Relaxed structures: GeSi5N8

Biaxial strain was applied to GeSi5N8 in the (001) plane. Positive strain is tensile. Indices refer to the conventional cell of the ordered crystal (Pm). On the hexagonal axes of the simpler crystal in which Si and Ge aren't told apart, (001) is of the type {10-10}. The atoms and the rest of the lattice relaxed, so that the only stress is the imposed one.

GeSi5N8 (Pm), -1.2% biaxial strain in the (001) plane, relaxed in PBE (VASP):
{"group": "Pm", "cell": {"a": 7.623, "b": 2.92, "c": 7.77, "beta": 119.29}, "sites": [["Ge", "1a", 0.2301, 0, 0.8278], ["N", "1a", 0.3339, 0, 0.3065], ["N", "1a", 0.3384, 0, 0.6627], ["N", "1a", 0.7014, 0, 0.0287], ["N", "1a", 0.9583, 0, 0.6538], ["N", "1b", 0.0304, 0.5, 0.3306], ["N", "1b", 0.298, 0.5, 0.9839], ["N", "1b", 0.6651, 0.5, 0.3297], ["N", "1b", 0.6744, 0.5, 0.7022], ["Si", "1a", 0.1754, 0, 0.4088], ["Si", "1a", 0.599, 0, 0.7701], ["Si", "1b", 0.4073, 0.5, 0.2376], ["Si", "1b", 0.769, 0.5, 0.1732], ["Si", "1b", 0.8191, 0.5, 0.5844]]}

GeSi5N8 (Pm), -3.6% biaxial strain in the (001) plane, relaxed in PBE (VASP):
{"group": "Pm", "cell": {"a": 7.438, "b": 2.849, "c": 7.831, "beta": 118.36}, "sites": [["Ge", "1a", 0.2283, 0, 0.8298], ["N", "1a", 0.3335, 0, 0.312], ["N", "1a", 0.341, 0, 0.6675], ["N", "1a", 0.7041, 0, 0.0261], ["N", "1a", 0.9606, 0, 0.6431], ["N", "1b", 0.0295, 0.5, 0.3356], ["N", "1b", 0.2898, 0.5, 0.9868], ["N", "1b", 0.6624, 0.5, 0.3248], ["N", "1b", 0.6803, 0.5, 0.7017], ["Si", "1a", 0.1765, 0, 0.4186], ["Si", "1a", 0.6042, 0, 0.7722], ["Si", "1b", 0.4024, 0.5, 0.2364], ["Si", "1b", 0.7701, 0.5, 0.1714], ["Si", "1b", 0.8174, 0.5, 0.5742]]}

GeSi5N8 (Pm), -3.6% biaxial strain in the (001) plane, other dimensions held, relaxed in PBE (VASP):
{"group": "Pm", "cell": {"a": 7.438, "b": 2.849, "c": 7.675, "beta": 118.85}, "sites": [["Ge", "1a", 0.2313, 0, 0.8316], ["N", "1a", 0.3359, 0, 0.3146], ["N", "1a", 0.34, 0, 0.666], ["N", "1a", 0.7002, 0, 0.0246], ["N", "1a", 0.9625, 0, 0.6462], ["N", "1b", 0.0278, 0.5, 0.3309], ["N", "1b", 0.2909, 0.5, 0.9881], ["N", "1b", 0.6634, 0.5, 0.3261], ["N", "1b", 0.6792, 0.5, 0.7006], ["Si", "1a", 0.1735, 0, 0.4143], ["Si", "1a", 0.6016, 0, 0.7683], ["Si", "1b", 0.4054, 0.5, 0.2409], ["Si", "1b", 0.7673, 0.5, 0.1695], ["Si", "1b", 0.8209, 0.5, 0.5782]]}
